Relaxed structures: TiCl2

In TiCl2, a fraction x of the Cl atoms was replaced by Br. Every composition used one cell of 9 atoms with 6 of these sites, and the atoms and the lattice relaxed.

TiCl2 (Cm), relaxed in HSE06+D3 (VASP):
{"group": "Cm", "cell": {"a": 5.577, "b": 3.219, "c": 6.637, "beta": 106.36}, "sites": [["Cl", "2a", 0.0839, 0.5, 0.7529], ["Cl", "2a", 0.2494, 0.5, 0.2468], ["Ti", "2a", 0.5, 0.5, 0.9999]]}

TiCl2 (started in Cm), relaxed in rev-vdW-DF2 (VASP) (doubtful: it relaxed to a cell whose proportions differ from the given one's by over 8%):
{"group": "R3m", "cell": {"a": 3.246, "c": 18.628}, "sites": [["Cl", "3a", 0, 0, 0.5816], ["Cl", "3a", 0, 0, 0.7516], ["Ti", "3a", 0, 0, 0]]}

TiCl2 (Cm), relaxed in r2SCAN+D3(BJ) (VASP):
{"group": "Cm", "cell": {"a": 5.621, "b": 3.245, "c": 6.488, "beta": 106.8}, "sites": [["Cl", "2a", 0.2484, 0, 0.7455], ["Cl", "2a", 0.4183, 0, 0.2548], ["Ti", "2a", 0, 0, 0.0001]]}

Ti3Br2Cl4 (P1), relaxed in rev-vdW-DF2 (VASP) (doubtful: it relaxed to a cell whose proportions differ from the given one's by over 8%):
9
Lattice="0.0029 -5.7269 -0.0389 -4.9585 2.866 -0.058 1.5538 -0.9983 -6.4126" pbc="T T T"
Cl -1.774 -2.911 -4.906
Cl -0.12 -0.057 -4.895
Br -3.435 -0.056 -4.732
Br -1.618 -4.758 -1.812
Cl -3.279 -1.9 -1.637
Cl 0.021 -1.896 -1.552
Ti -4.94 -2.853 -0.096
Ti -3.305 -0.014 -0.055
Ti -1.667 -2.855 -0.045

Ti3Br2Cl4 (P1), relaxed in r2SCAN+D3(BJ) (VASP):
9
Lattice="0.0028 -5.7257 -0.0373 -4.9577 2.8654 -0.0553 1.5581 -0.9962 -6.4146" pbc="T T T"
Cl -1.768 -2.908 -4.907
Cl -0.114 -0.054 -4.897
Br -3.428 -0.053 -4.736
Br -1.619 -4.757 -1.804
Cl -3.279 -1.9 -1.632
Cl 0.02 -1.896 -1.551
Ti -4.94 -2.853 -0.092
Ti -3.305 -0.014 -0.052
Ti -1.666 -2.855 -0.043

TiBrCl (Cm), relaxed in rev-vdW-DF2 (VASP) (doubtful: it relaxed to a cell whose proportions differ from the given one's by over 8%):
{"group": "Cm", "cell": {"a": 5.784, "b": 10.009, "c": 6.729, "beta": 105.08}, "sites": [["Br", "2a", 0.4147, 0, 0.2729], ["Br", "4b", 0.2536, 0.3327, 0.7355], ["Cl", "2a", 0.2627, 0, 0.7686], ["Cl", "4b", 0.4065, 0.3335, 0.24], ["Ti", "2a", 0.0006, 0, 0.0025], ["Ti", "4b", 0.0011, 0.3336, 0.0031]]}

TiBrCl (Cm), relaxed in r2SCAN+D3(BJ) (VASP):
{"group": "Cm", "cell": {"a": 5.783, "b": 10.008, "c": 6.734, "beta": 105.16}, "sites": [["Br", "2a", 0.085, 0.5, 0.7281], ["Br", "4b", 0.2467, 0.1673, 0.2637], ["Cl", "2a", 0.2376, 0.5, 0.2313], ["Cl", "4b", 0.0932, 0.1665, 0.7603], ["Ti", "2a", 0.4994, 0.5, 0.9975], ["Ti", "4b", 0.4989, 0.1664, 0.997]]}

Ti3Br5Cl (Cm), relaxed in rev-vdW-DF2 (VASP) (doubtful: it relaxed to a cell whose proportions differ from the given one's by over 8%):
{"group": "Cm", "cell": {"a": 5.898, "b": 10.214, "c": 6.866, "beta": 106.48}, "sites": [["Br", "2a", 0.415, 0.5, 0.7403], ["Br", "4b", 0.0863, 0.3333, 0.2616], ["Br", "4b", 0.4159, 0.1663, 0.7466], ["Cl", "2a", 0.0781, 0, 0.2358], ["Ti", "2a", 0.1721, 0.5, 0.0029], ["Ti", "4b", 0.1654, 0.1647, 0.0029]]}

Ti3Br5Cl (Cm), relaxed in r2SCAN+D3(BJ) (VASP):
{"group": "Cm", "cell": {"a": 5.896, "b": 10.211, "c": 6.872, "beta": 106.47}, "sites": [["Br", "2a", 0.4182, 0, 0.2587], ["Br", "4b", 0.2473, 0.3333, 0.7393], ["Br", "4b", 0.4172, 0.3336, 0.2526], ["Cl", "2a", 0.2554, 0, 0.7647], ["Ti", "2a", 0.1613, 0.5, 0.9972], ["Ti", "4b", 0.1679, 0.1647, 0.9972]]}

TiBr2 (Cm), relaxed in HSE06+D3 (VASP):
{"group": "Cm", "cell": {"a": 5.898, "b": 3.405, "c": 7.056, "beta": 106.2}, "sites": [["Br", "2a", 0.2508, 0, 0.7526], ["Br", "2a", 0.416, 0, 0.2477], ["Ti", "2a", 0, 0, 0.0001]]}

TiBr2 (started in Cm), relaxed in rev-vdW-DF2 (VASP) (doubtful: it relaxed to a cell whose proportions differ from the given one's by over 8%):
{"group": "R3m", "cell": {"a": 3.437, "c": 19.862}, "sites": [["Br", "3a", 0, 0, 0.2482], ["Br", "3a", 0, 0, 0.4185], ["Ti", "3a", 0, 0, 0]]}

TiBr2 (started in Cm), relaxed in r2SCAN+D3(BJ) (VASP):
{"group": "R3m", "cell": {"a": 3.436, "c": 19.884}, "sites": [["Br", "3a", 0, 0, 0.2485], ["Br", "3a", 0, 0, 0.4182], ["Ti", "3a", 0, 0, 0]]}
